Relaxed structures: TaCo2NiSi5

Films of TaCo2NiSi5 with (11-20) faces were cut to different thicknesses. Each has the bulk's composition, and bare surfaces. Indices refer to the conventional cell of the ordered crystal (P3m1). The in-plane lattice was held at the bulk's, and all atoms relaxed.

The (11-20) surface of TaCo2NiSi5 (P3m1), 3.8 Å film, relaxed in PBEsol:
18
Lattice="9.5905 0 0 0 6.5934 0 0 0 14.9037" pbc="T T F"
Ni 2.794 5.542 6.281
Co 6.767 1.525 6.444
Si 8.901 0.695 6.471
Co 9.363 2.94 6.458
Si 2.213 2.986 6.531
Si 7.2 3.774 6.457
Si 0.541 5.14 6.548
Si 6.004 5.873 6.515
Ta 4.17 1.196 7.049
Ta 4.17 4.493 7.855
Si 7.2 0.478 8.447
Si 0.541 1.843 8.355
Si 6.004 2.576 8.389
Si 8.901 3.991 8.432
Co 9.363 6.236 8.446
Si 2.213 6.283 8.373
Co 6.767 4.822 8.46
Ni 2.794 2.245 8.622

The (11-20) surface of TaCo2NiSi5 (P3m1), 5.7 Å film, relaxed in PBEsol:
27
Lattice="9.5905 0 0 0 6.5934 0 0 0 16.8073" pbc="T T F"
Ta 4.008 1.206 6.354
Si 2.31 3.236 6.401
Ni 3.163 5.53 6.5
Co 6.443 1.122 6.59
Si 7.266 3.243 6.614
Co 9.585 3.281 6.621
Si 0.926 5.375 6.601
Si 5.552 5.644 6.623
Si 8.726 1.186 6.701
Ni 3.172 2.084 8.404
Si 0.814 2.188 8.404
Si 5.628 2.168 8.404
Ta 3.967 4.347 8.404
Co 6.359 4.428 8.404
Si 8.736 4.375 8.404
Co 0.029 6.528 8.404
Si 2.339 6.573 8.404
Si 7.265 6.563 8.404
Si 8.726 1.186 10.106
Co 6.443 1.122 10.218
Si 7.266 3.243 10.193
Co 9.585 3.281 10.186
Si 0.926 5.375 10.207
Si 5.552 5.644 10.185
Ni 3.163 5.53 10.308
Si 2.31 3.236 10.407
Ta 4.008 1.206 10.453

The (11-20) surface of TaCo2NiSi5 (P3m1), 7.6 Å film, relaxed in PBEsol:
36
Lattice="9.5905 0 0 0 6.5934 0 0 0 18.7109" pbc="T T F"
Ta 4.004 1.223 6.38
Si 2.299 3.244 6.411
Ni 3.141 5.537 6.455
Co 6.458 1.128 6.608
Si 7.289 3.241 6.635
Co 9.578 3.292 6.587
Si 0.875 5.423 6.585
Si 5.579 5.661 6.626
Si 8.735 1.151 6.697
Ta 3.994 4.353 8.321
Ni 3.132 2.116 8.406
Si 0.764 2.184 8.376
Si 5.646 2.176 8.406
Co 6.405 4.422 8.4
Si 8.775 4.387 8.408
Co 0.032 6.556 8.447
Si 2.323 6.55 8.366
Si 7.287 6.584 8.452
Co 6.405 1.125 10.311
Si 8.775 1.091 10.303
Co 0.032 3.26 10.264
Si 2.323 3.253 10.345
Si 7.287 3.287 10.259
Ni 3.132 5.413 10.305
Si 0.764 5.481 10.335
Si 5.646 5.472 10.305
Ta 3.994 1.057 10.39
Si 8.735 4.448 12.014
Si 0.875 2.126 12.126
Si 5.579 2.365 12.085
Co 6.458 4.425 12.103
Si 7.289 6.538 12.076
Co 9.578 6.589 12.124
Ni 3.141 2.241 12.255
Ta 4.004 4.519 12.331
Si 2.299 6.541 12.3
